Relaxed structures: MgZnO2

One point defect at a time was put into MgZnO2: O vacancy (next to 3 Mg and 3 Zn); Mg-on-Zn antisite. The perfect cell has 32 atoms. Its lattice was held, and the atoms relaxed.

A neutral O vacancy (next to 3 Mg and 3 Zn) in MgZnO2 (C2/m), 32-atom cell, relaxed in PBE (VASP):
31
Lattice="4.1223 -1.5194 5.17 5.0388 4.5583 -0.0004 -5.9554 1.5194 5.1707" pbc="T T T"
Mg 3.701 3.003 0.67
O 2.3 1.519 1.275
Zn 0.933 3.072 1.937
Zn 0.954 -0.041 1.955
O -0.479 1.51 2.543
O 4.581 3.035 2.599
Zn 3.175 1.521 3.245
Zn 3.154 4.561 3.222
O 1.769 0.035 3.983
O -3.255 1.478 3.973
O 1.787 3.009 3.984
Mg 0.354 1.54 4.403
Mg 5.481 3.044 4.513
Mg 0.414 4.54 4.499
O -0.897 0.028 5.179
O 4.079 1.524 5.201
O -0.915 3.02 5.185
O -0.908 6.05 5.176
Mg 2.835 -0.082 5.794
Mg -2.272 1.538 5.837
Mg 2.854 3.13 5.825
O 6.438 3.048 6.443
O 1.409 4.533 6.448
Zn 0.231 0.255 7.042
Zn 0.106 2.929 7.075
O -1.442 1.505 7.803
O 3.629 2.989 7.756
Zn 2.154 1.544 8.209
Zn 2.285 4.527 8.401
O 0.863 3.062 9.151
Mg -0.473 1.508 9.693

A neutral Mg-on-Zn antisite in MgZnO2 (C2/m), 32-atom cell, relaxed in PBE (VASP):
32
Lattice="4.1223 -1.5194 5.17 5.0388 4.5583 -0.0004 -5.9554 1.5194 5.1707" pbc="T T T"
O 0.014 0 0.028
Mg 3.678 3.026 0.657
O 2.309 1.497 1.261
Mg 0.94 -0.001 1.945
Zn 0.938 3.036 1.938
O -0.437 1.498 2.572
O 4.598 3.059 2.574
Zn 3.188 1.532 3.225
Zn 3.183 4.559 3.225
O 1.784 -0.001 3.894
O -3.237 1.518 3.914
O 1.797 3.044 3.92
Mg 0.436 1.521 4.516
Mg 5.469 3.037 4.517
Mg 0.434 4.559 4.512
O -0.92 0.001 5.174
O 4.118 1.523 5.164
O -0.917 3.034 5.168
Mg 2.764 0.001 5.81
Mg -2.265 1.518 5.829
Mg 2.761 3.052 5.833
O 1.411 1.52 6.42
O 6.442 3.036 6.418
O 1.389 4.582 6.432
Zn 0.025 0 7.111
Zn 0.031 3.043 7.114
O -1.37 1.521 7.758
O 3.659 3.04 7.758
Zn 2.276 1.505 8.393
Zn 2.267 4.56 8.419
O 0.883 3.035 9.094
Mg -0.479 1.52 9.68
